Relaxed structures: HfB2

The amount of Al in HfB2 was varied, by putting it in place of one Hf atom in cells of 24 and 12 atoms. In each cell the atoms and the lattice relaxed.

HfB2 (P6/mmm), relaxed in PBEsol+SOC (our DFT code):
{"group": "P6/mmm", "cell": {"a": 3.127, "c": 3.441}, "sites": [["B", "2d", "1/3", "2/3", 0.5], ["Hf", "1a", 0, 0, 0]]}

HfB2 (P6/mmm), relaxed in OFR2 (VASP):
{"group": "P6/mmm", "cell": {"a": 3.134, "c": 3.466}, "sites": [["B", "2d", "1/3", "2/3", 0.5], ["Hf", "1a", 0, 0, 0]]}

HfB2 (P6/mmm), relaxed in HSE03 (our DFT code):
{"group": "P6/mmm", "cell": {"a": 3.136, "c": 3.478}, "sites": [["B", "2d", "1/3", "2/3", 0.5], ["Hf", "1a", 0, 0, 0]]}

Al substituting for Hf in HfB2 (P6/mmm), 12.5% Al, relaxed in r2SCAN (our DFT code):
{"group": "P6/mmm", "cell": {"a": 6.222, "c": 6.971}, "sites": [["Al", "1a", 0, 0, 0], ["B", "4h", "1/3", "2/3", 0.2492], ["B", "12o", 0.1655, 0.331, 0.2476], ["Hf", "1b", 0, 0, 0.5], ["Hf", "3f", 0, 0.5, 0], ["Hf", "3g", 0, 0.5, 0.5]]}

Al substituting for Hf in HfB2 (P6/mmm), 12.5% Al, relaxed in PBEsol (GPAW):
{"group": "P6/mmm", "cell": {"a": 6.212, "c": 6.921}, "sites": [["Al", "1a", 0, 0, 0], ["B", "4h", "1/3", "2/3", 0.2492], ["B", "12o", 0.1656, 0.3312, 0.2478], ["Hf", "1b", 0, 0, 0.5], ["Hf", "3f", 0, 0.5, 0], ["Hf", "3g", 0, 0.5, 0.5]]}

Al substituting for Hf in HfB2 (P6/mmm), 12.5% Al, relaxed in PBEsol+SOC (our DFT code):
{"group": "P6/mmm", "cell": {"a": 6.206, "c": 6.896}, "sites": [["Al", "1a", 0, 0, 0], ["B", "4h", "1/3", "2/3", 0.2492], ["B", "12o", 0.1656, 0.3312, 0.2479], ["Hf", "1b", 0, 0, 0.5], ["Hf", "3f", 0, 0.5, 0], ["Hf", "3g", 0, 0.5, 0.5]]}

Al substituting for Hf in HfB2 (P6/mmm), 12.5% Al, relaxed in OFR2 (VASP):
{"group": "P6/mmm", "cell": {"a": 6.218, "c": 6.952}, "sites": [["Al", "1a", 0, 0, 0], ["B", "4h", "1/3", "2/3", 0.2493], ["B", "12o", 0.1656, 0.3312, 0.2479], ["Hf", "1b", 0, 0, 0.5], ["Hf", "3f", 0, 0.5, 0], ["Hf", "3g", 0, 0.5, 0.5]]}

Al substituting for Hf in HfB2 (P6/mmm), 12.5% Al, relaxed in r2SCAN+SOC (our DFT code):
{"group": "P6/mmm", "cell": {"a": 6.22, "c": 6.964}, "sites": [["Al", "1a", 0, 0, 0], ["B", "4h", "1/3", "2/3", 0.2492], ["B", "12o", 0.1655, 0.331, 0.2476], ["Hf", "1b", 0, 0, 0.5], ["Hf", "3f", 0, 0.5, 0], ["Hf", "3g", 0, 0.5, 0.5]]}

Al substituting for Hf in HfB2 (P6/mmm), 12.5% Al, relaxed in HSE06 (our DFT code):
{"group": "P6/mmm", "cell": {"a": 6.221, "c": 6.961}, "sites": [["Al", "1a", 0, 0, 0], ["B", "4h", "1/3", "2/3", 0.2492], ["B", "12o", 0.1655, 0.3311, 0.2476], ["Hf", "1b", 0, 0, 0.5], ["Hf", "3f", 0, 0.5, 0], ["Hf", "3g", 0, 0.5, 0.5]]}

Al substituting for Hf in HfB2 (P6/mmm), 12.5% Al, relaxed in HSE03 (our DFT code):
{"group": "P6/mmm", "cell": {"a": 6.223, "c": 6.965}, "sites": [["Al", "1a", 0, 0, 0], ["B", "4h", "1/3", "2/3", 0.2492], ["B", "12o", 0.1656, 0.3311, 0.2477], ["Hf", "1b", 0, 0, 0.5], ["Hf", "3f", 0, 0.5, 0], ["Hf", "3g", 0, 0.5, 0.5]]}

Al substituting for Hf in HfB2 (P6/mmm), 25% Al, relaxed in r2SCAN (our DFT code):
{"group": "Fmmm", "cell": {"a": 6.174, "b": 6.992, "c": 10.688}, "sites": [["Al", "4a", 0, 0, 0], ["B", "16j", 0.25, 0.25, 0.0824], ["B", "16m", 0, 0.2485, 0.1657], ["Hf", "4b", 0, 0, 0.5], ["Hf", "8d", 0.25, 0, 0.25]]}

Al substituting for Hf in HfB2 (P6/mmm), 25% Al, relaxed in PBEsol (GPAW):
{"group": "Fmmm", "cell": {"a": 6.166, "b": 6.942, "c": 10.675}, "sites": [["Al", "4a", 0, 0, 0], ["B", "16j", 0.25, 0.25, 0.0825], ["B", "16m", 0, 0.2487, 0.1657], ["Hf", "4b", 0, 0, 0.5], ["Hf", "8d", 0.25, 0, 0.25]]}

Al substituting for Hf in HfB2 (P6/mmm), 25% Al, relaxed in PBEsol+SOC (our DFT code):
{"group": "Fmmm", "cell": {"a": 6.16, "b": 6.919, "c": 10.664}, "sites": [["Al", "4a", 0, 0, 0], ["B", "16j", 0.25, 0.25, 0.0825], ["B", "16m", 0, 0.2487, 0.1658], ["Hf", "4b", 0, 0, 0.5], ["Hf", "8d", 0.25, 0, 0.25]]}

Al substituting for Hf in HfB2 (P6/mmm), 25% Al, relaxed in OFR2 (VASP):
{"group": "Fmmm", "cell": {"a": 6.17, "b": 6.983, "c": 10.683}, "sites": [["Al", "4a", 0, 0, 0], ["B", "16j", 0.25, 0.25, 0.0825], ["B", "16m", 0, 0.2487, 0.1658], ["Hf", "4b", 0, 0, 0.5], ["Hf", "8d", 0.25, 0, 0.25]]}

Al substituting for Hf in HfB2 (P6/mmm), 25% Al, relaxed in r2SCAN+SOC (our DFT code):
{"group": "Fmmm", "cell": {"a": 6.172, "b": 6.987, "c": 10.684}, "sites": [["Al", "4a", 0, 0, 0], ["B", "16j", 0.25, 0.25, 0.0824], ["B", "16m", 0, 0.2484, 0.1657], ["Hf", "4b", 0, 0, 0.5], ["Hf", "8d", 0.25, 0, 0.25]]}

Al substituting for Hf in HfB2 (P6/mmm), 25% Al, relaxed in HSE06 (our DFT code):
{"group": "Fmmm", "cell": {"a": 6.172, "b": 6.985, "c": 10.683}, "sites": [["Al", "4a", 0, 0, 0], ["B", "16j", 0.25, 0.25, 0.0824], ["B", "16m", 0, 0.2485, 0.1657], ["Hf", "4b", 0, 0, 0.5], ["Hf", "8d", 0.25, 0, 0.25]]}

Al substituting for Hf in HfB2 (P6/mmm), 25% Al, relaxed in HSE03 (our DFT code):
{"group": "Fmmm", "cell": {"a": 6.174, "b": 6.989, "c": 10.687}, "sites": [["Al", "4a", 0, 0, 0], ["B", "16j", 0.25, 0.25, 0.0824], ["B", "16m", 0, 0.2485, 0.1657], ["Hf", "4b", 0, 0, 0.5], ["Hf", "8d", 0.25, 0, 0.25]]}
